CuGaClBr3 (P1)

The starting structure is a calculated one from the Open Quantum Materials Database.

PBEsol: plane-wave DFT (VASP), gave the structure
HSE06: hybrid DFT (VASP), at the PBEsol geometry
PET-OMAD-S: machine-learned potential, relaxed for itself

Computing times, on virtual CPUs of a shared AMD EPYC server
Method | k-points | One run
PBEsol (VASP) | 5×5×5 | 3.9 min on 1 CPU
r2SCAN (VASP) | 5×5×5 | 2.9 min on 8 CPUs
DD-r2SCANH (VASP) | 3×3×3 | 2.7 min on 16 CPUs
HSE06 (VASP) | 3×3×3 | 3.7 min on 16 CPUs
PET-OMAD-S | n/a | under 1 s on 1 CPU
One run is the wall time to compute the 6-atom cell from scratch, at fixed geometry with those k-points, plus any analysis of its bands, orbitals and charges, which differs between methods. One run of DD-r2SCANH (VASP) leaves out the run for its permittivity. Semilocal runs correct the energies, forces and stresses of HSE06 (VASP) for a coarse k-mesh, and a single run's time leaves them out.

The formation energy's elemental references include the Br2 molecule. The HSE06 k-mesh is coarse, which can put its gap about 0.05 eV off.

Property | Method and value
Band gap (eV) | PBEsol gives 1.83, HSE06 gives 3.50
Formation energy (eV/atom) | PBEsol gives −0.828, PET-OMAD-S gives −0.805
Volume per atom (Å³) | PBEsol gives 28.04, PET-OMAD-S gives 28.01
Mean static permittivity | PBEsol gives 5.6
Bulk modulus (GPa) | PBEsol gives 8, PET-OMAD-S gives 8
Harmonic-mean electron mass (m_e) | PBEsol gives 0.410, HSE06 gives 0.445

In PBEsol the gap is direct; the valence edge is mainly Cu d; the conduction edge is mainly Ga s and Br p. The hybrid DD-r2SCANH in the program VASP disagrees on the band gap, giving 4.48 eV. Local-orbital PBEsol in the program SIESTA disagrees on the volume per atom, giving 25.84 Å³.

At 0 K, PBEsol finds no imaginary vibration at the zone centre.

data_CuGaClBr3
_symmetry_space_group_name_H-M 'P1'
_symmetry_Int_Tables_number 1
_cell_length_a 5.654
_cell_length_b 5.735
_cell_length_c 6.525
_cell_angle_alpha 64.02
_cell_angle_beta 65.15
_cell_angle_gamma 89.88
loop_
_atom_site_label
_atom_site_fract_x
_atom_site_fract_y
_atom_site_fract_z
Cl1 0.865 0.3389 0.7552
Cu1 0.9997 0.9987 0.0001
Ga1 0.7544 0.2448 0.5075
Br1 0.6335 0.6141 0.2571
Br2 0.3889 0.8776 0.7608
Br3 0.1233 0.137 0.2489